Relaxed structures: BaPd2As2

In BaPd2As2, every Pd atom was replaced by Ni or Ag. Each began in the structure of BaPd2As2, and the atoms and the lattice relaxed within its symmetry.

BaPd2As2 (I4/mmm), relaxed in optB86b-vdW (VASP):
{"group": "I4/mmm", "cell": {"a": 4.495, "c": 10.481}, "sites": [["As", "4e", 0, 0, 0.3703], ["Ba", "2a", 0, 0, 0], ["Pd", "4d", 0, 0.5, 0.25]]}

BaPd2As2 (I4/mmm), relaxed in PBE (CP2K):
{"group": "I4/mmm", "cell": {"a": 4.547, "c": 10.74}, "sites": [["As", "4e", 0, 0, 0.3677], ["Ba", "2a", 0, 0, 0], ["Pd", "4d", 0, 0.5, 0.25]]}

BaNi2As2 (I4/mmm), relaxed in PBEsol (our DFT code):
{"group": "I4/mmm", "cell": {"a": 4.053, "c": 11.731}, "sites": [["As", "4e", 0, 0, 0.3478], ["Ba", "2a", 0, 0, 0], ["Ni", "4d", 0, 0.5, 0.25]]}

BaNi2As2 (I4/mmm), relaxed in PBE (CP2K):
{"group": "I4/mmm", "cell": {"a": 4.181, "c": 11.838}, "sites": [["As", "4e", 0, 0, 0.346], ["Ba", "2a", 0, 0, 0], ["Ni", "4d", 0, 0.5, 0.25]]}

BaAg2As2 (I4/mmm), relaxed in optB86b-vdW (VASP):
{"group": "I4/mmm", "cell": {"a": 4.527, "c": 11.355}, "sites": [["Ag", "4d", 0, 0.5, 0.25], ["As", "4e", 0, 0, 0.384], ["Ba", "2a", 0, 0, 0]]}

BaAg2As2 (I4/mmm), relaxed in PBE (CP2K):
{"group": "I4/mmm", "cell": {"a": 4.614, "c": 11.418}, "sites": [["Ag", "4d", 0, 0.5, 0.25], ["As", "4e", 0, 0, 0.3834], ["Ba", "2a", 0, 0, 0]]}

BaAg2As2 (I4/mmm), held on the lattice of BaPd2As2, relaxed in PBEsol (our DFT code):
{"group": "I4/mmm", "cell": {"a": 4.445, "c": 10.411}, "sites": [["Ag", "4d", 0, 0.5, 0.25], ["As", "4e", 0, 0, 0.3819], ["Ba", "2a", 0, 0, 0]]}

BaAg2As2 (I4/mmm), held on the lattice of BaPd2As2, relaxed in optB86b-vdW (VASP):
{"group": "I4/mmm", "cell": {"a": 4.495, "c": 10.482}, "sites": [["Ag", "4d", 0, 0.5, 0.25], ["As", "4e", 0, 0, 0.3818], ["Ba", "2a", 0, 0, 0]]}

BaAg2As2 (I4/mmm), held on the lattice of BaPd2As2, relaxed in PBE (CP2K):
{"group": "I4/mmm", "cell": {"a": 4.547, "c": 10.742}, "sites": [["Ag", "4d", 0, 0.5, 0.25], ["As", "4e", 0, 0, 0.3822], ["Ba", "2a", 0, 0, 0]]}
